Tetragonal MoCo2Al3 from first principles

This crystal was derived from RuCo2Al3 (P4/mmm) by replacing Ru by Mo.

Method
Structure relaxed by r2SCAN in the program VASP. Relaxed separately: PBEsol (VASP), the machine-learned potential PET-OMAD-S and LDA (GPAW).

Computing times, on virtual CPUs of a shared Intel Xeon server
Method | k-points | One run
r2SCAN (VASP) | 13×13×4 | not given
PBEsol (VASP) | 13×13×4 | not given
LDA (GPAW) | 13×13×4 | 96 s on 2 CPUs
MS-PBEl (VASP) | 13×13×4 | not given
PET-OMAD-S | n/a | under 1 s on 1 CPU
One run is the wall time to compute the 6-atom cell from scratch, at fixed geometry with those k-points, plus any analysis of its bands, orbitals and charges, which differs between methods.

r2SCAN: r2SCAN wasn't tried, as PBEsol gave no value, with this reason: “The thermal expansion follows from the elastic constants, which in this metal change too much with the k-mesh or smearing.” The properties listed below are for a state with no moment on Co. The density of states is a broadened average over interpolated bands, and can be 20% or more from the value at the Fermi level itself.

Structure
The crystal is tetragonal, P4/mmm (No. 123), with a = 2.803 Å, c = 9.556 Å. Its sites are Al 1d (1/2, 1/2, 1/2), 2h (1/2, 1/2, 0.204); Co 2g (0, 0, 0.349); Mo 1a (0, 0, 0).

Properties
Property | Method and value
Formation energy (eV/atom) | r2SCAN gives −0.398, PBEsol gives −0.427, LDA gives −0.458
Volume per atom (Å³) | r2SCAN gives 12.51, PBEsol gives 12.46, PET-OMAD-S gives 12.45, LDA gives 12.18
Bulk modulus (GPa) | PBEsol gives 188, PET-OMAD-S gives 179
Density of states at E_F (states/eV per atom) | r2SCAN gives 0.65, PBEsol gives 0.75, LDA gives 0.72
Highest phonon at Γ (cm⁻¹) | PBEsol gives 402, PET-OMAD-S gives 402, LDA gives 410

It has no band gap in r2SCAN, and the states at the Fermi level are mainly Co d and Mo d. The hybrid HSE06 in the program VASP has no result, as it failed a test of convergence.

Stability
At 0 K, PBEsol finds no imaginary vibration at the zone centre.